Monoclinic InScBN3 from first principles

InScBN3 was derived from InAlBN3 (Cm; itself made from BN by substitution) by replacing Al by Sc.

PBEsol: plane-wave DFT (VASP), gave the structure
PET-OMAD-S+D3(BJ): machine-learned potential, relaxed for itself

Computing times, on virtual CPUs of a shared server
Method | k-points | One run
PBEsol (VASP) | 9×9×9 | 2.5 min on 4 CPUs
PET-OMAD-S+D3(BJ) | n/a | under 1 s on 1 CPU
One run is the wall time to compute the 6-atom cell from scratch, at fixed geometry with those k-points, plus any analysis of its bands, orbitals and charges, which differs between methods.

A machine-learned potential finds that this structure, once disturbed, distorts and gains at least 193 meV per atom. In PBEsol, the valence edge lies off the points of symmetry and was only roughly located, which at times puts the hole mass 10% or more off.

Property | PBEsol | PET-OMAD-S+D3(BJ)
Band gap (eV) | 1.66 | n/a
Formation energy (eV/atom) | −0.666 | −0.735
Volume per atom (Å³) | 11.34 | 11.12
Harmonic-mean electron mass (m_e) | 0.364 | n/a
Harmonic-mean hole mass (m_e) | 1.09 | n/a

In PBEsol the gap is indirect; the valence edge is mainly N p.

At 0 K, PET-OMAD-S+D3(BJ) finds it unstable, with imaginary vibration at the zone centre (down to 357i cm⁻¹).

{"space_group": "Cm (No. 8)", "abc_angstrom": [10.547, 3.124, 4.561], "angles": [90, 115.06, 90], "sites": [["B", "2a", 0.3343, 0, 0.357], ["N", "2a", 0.4663, 0, 0.6796], ["N", "2a", 0.1929, 0, 0.3769], ["N", "2a", 0.8385, 0, 0.1608], ["Sc", "2a", 0.9949, 0, 0.9963], ["In", "2a", 0.6732, 0, 0.6793]]}

Sc has 4 N at 2.06 to 2.08 Å; In has 4 N at 2.15 to 2.18 Å; B has 4 N at 1.53 to 1.81 Å.